Relaxed structures: ZrSi

In ZrSi, one Si atom in 12 was replaced by Al or Sn. All runs used one cell of 24 atoms, in which the atoms and the lattice relaxed.

Al substituting for Si in ZrSi (Cmcm), 1 in 12, relaxed in r2SCAN:
{"group": "Imm2", "cell": {"a": 7.548, "b": 11.318, "c": 9.997}, "sites": [["Al", "2a", 0, 0, 0.7956], ["Si", "2b", 0, 0.5, 0.2977], ["Si", "4c", 0.2497, 0.5, 0.4532], ["Si", "4d", 0, 0.1655, 0.2973], ["Si", "4d", 0, 0.3315, 0.7973], ["Si", "8e", 0.2499, 0.3333, 0.9526], ["Zr", "2a", 0, 0, 0.5162], ["Zr", "2b", 0, 0.5, 0.0203], ["Zr", "4c", 0.2485, 0.5, 0.7307], ["Zr", "4d", 0, 0.1678, 0.0228], ["Zr", "4d", 0, 0.3329, 0.5206], ["Zr", "8e", 0.246, 0.331, 0.2291]]}

Al substituting for Si in ZrSi (Cmcm), 1 in 12, relaxed in PBEsol:
{"group": "Imm2", "cell": {"a": 7.511, "b": 11.205, "c": 9.929}, "sites": [["Al", "2b", 0, 0.5, 0.2053], ["Si", "2a", 0, 0, 0.7031], ["Si", "4c", 0.2498, 0, 0.5461], ["Si", "4d", 0, 0.1687, 0.2034], ["Si", "4d", 0, 0.3348, 0.7033], ["Si", "8e", 0.2499, 0.1667, 0.0466], ["Zr", "2a", 0, 0, 0.9796], ["Zr", "2b", 0, 0.5, 0.484], ["Zr", "4c", 0.2483, 0, 0.2694], ["Zr", "4d", 0, 0.1671, 0.4794], ["Zr", "4d", 0, 0.3323, 0.9771], ["Zr", "8e", 0.2457, 0.169, 0.771]]}

Al substituting for Si in ZrSi (Cmcm), 1 in 12, relaxed in HISS:
{"group": "Imm2", "cell": {"a": 7.498, "b": 11.264, "c": 9.946}, "sites": [["Al", "2b", 0, 0.5, 0.2045], ["Si", "2a", 0, 0, 0.7024], ["Si", "4c", 0.2498, 0, 0.5467], ["Si", "4d", 0, 0.1685, 0.2029], ["Si", "4d", 0, 0.3345, 0.703], ["Si", "8e", 0.25, 0.1667, 0.0473], ["Zr", "2a", 0, 0, 0.9794], ["Zr", "2b", 0, 0.5, 0.4837], ["Zr", "4c", 0.2485, 0, 0.2696], ["Zr", "4d", 0, 0.1672, 0.4791], ["Zr", "4d", 0, 0.3322, 0.9769], ["Zr", "8e", 0.246, 0.169, 0.7711]]}

Al substituting for Si in ZrSi (Cmcm), 1 in 12, relaxed in HSE06:
{"group": "Imm2", "cell": {"a": 7.522, "b": 11.277, "c": 9.968}, "sites": [["Al", "2b", 0, 0.5, 0.2049], ["Si", "2a", 0, 0, 0.7028], ["Si", "4c", 0.2499, 0, 0.5463], ["Si", "4d", 0, 0.1686, 0.2033], ["Si", "4d", 0, 0.3346, 0.7034], ["Si", "8e", 0.2499, 0.1667, 0.0469], ["Zr", "2a", 0, 0, 0.9795], ["Zr", "2b", 0, 0.5, 0.4838], ["Zr", "4c", 0.2485, 0, 0.2695], ["Zr", "4d", 0, 0.1672, 0.4792], ["Zr", "4d", 0, 0.3322, 0.9769], ["Zr", "8e", 0.246, 0.1691, 0.7711]]}

Sn substituting for Si in ZrSi (Cmcm), 1 in 12, relaxed in r2SCAN:
{"group": "Imm2", "cell": {"a": 7.592, "b": 11.388, "c": 10.029}, "sites": [["Si", "2a", 0, 0, 0.7027], ["Si", "4c", 0.2412, 0, 0.5397], ["Si", "4d", 0, 0.1676, 0.2031], ["Si", "4d", 0, 0.3365, 0.7026], ["Si", "8e", 0.249, 0.1666, 0.0472], ["Sn", "2b", 0, 0.5, 0.21], ["Zr", "2a", 0, 0, 0.9798], ["Zr", "2b", 0, 0.5, 0.4906], ["Zr", "4c", 0.2484, 0, 0.2684], ["Zr", "4d", 0, 0.1689, 0.4795], ["Zr", "4d", 0, 0.332, 0.9766], ["Zr", "8e", 0.2411, 0.1728, 0.772]]}

Sn substituting for Si in ZrSi (Cmcm), 1 in 12, relaxed in PBEsol:
{"group": "Imm2", "cell": {"a": 7.557, "b": 11.264, "c": 9.961}, "sites": [["Si", "2a", 0, 0, 0.7033], ["Si", "4c", 0.2414, 0, 0.5393], ["Si", "4d", 0, 0.1679, 0.2038], ["Si", "4d", 0, 0.3367, 0.7031], ["Si", "8e", 0.2489, 0.1667, 0.0466], ["Sn", "2b", 0, 0.5, 0.2102], ["Zr", "2a", 0, 0, 0.9796], ["Zr", "2b", 0, 0.5, 0.4904], ["Zr", "4c", 0.2481, 0, 0.2684], ["Zr", "4d", 0, 0.169, 0.4795], ["Zr", "4d", 0, 0.3323, 0.9766], ["Zr", "8e", 0.241, 0.1725, 0.7721]]}

Sn substituting for Si in ZrSi (Cmcm), 1 in 12, relaxed in HISS:
{"group": "Imm2", "cell": {"a": 7.54, "b": 11.329, "c": 9.976}, "sites": [["Si", "2b", 0, 0.5, 0.2971], ["Si", "4c", 0.2413, 0.5, 0.4603], ["Si", "4d", 0, 0.1635, 0.2972], ["Si", "4d", 0, 0.3324, 0.7967], ["Si", "8e", 0.249, 0.3333, 0.9529], ["Sn", "2a", 0, 0, 0.7909], ["Zr", "2a", 0, 0, 0.5102], ["Zr", "2b", 0, 0.5, 0.0206], ["Zr", "4c", 0.2484, 0.5, 0.7311], ["Zr", "4d", 0, 0.1679, 0.0238], ["Zr", "4d", 0, 0.3311, 0.5209], ["Zr", "8e", 0.2414, 0.3275, 0.2275]]}

Sn substituting for Si in ZrSi (Cmcm), 1 in 12, relaxed in HSE06:
{"group": "Imm2", "cell": {"a": 7.566, "b": 11.341, "c": 9.999}, "sites": [["Si", "2a", 0, 0, 0.7032], ["Si", "4c", 0.2413, 0, 0.5393], ["Si", "4d", 0, 0.1677, 0.2037], ["Si", "4d", 0, 0.3365, 0.7032], ["Si", "8e", 0.249, 0.1667, 0.0467], ["Sn", "2b", 0, 0.5, 0.2097], ["Zr", "2a", 0, 0, 0.9795], ["Zr", "2b", 0, 0.5, 0.4902], ["Zr", "4c", 0.2483, 0, 0.2686], ["Zr", "4d", 0, 0.1689, 0.4792], ["Zr", "4d", 0, 0.3321, 0.9763], ["Zr", "8e", 0.2413, 0.1726, 0.7724]]}
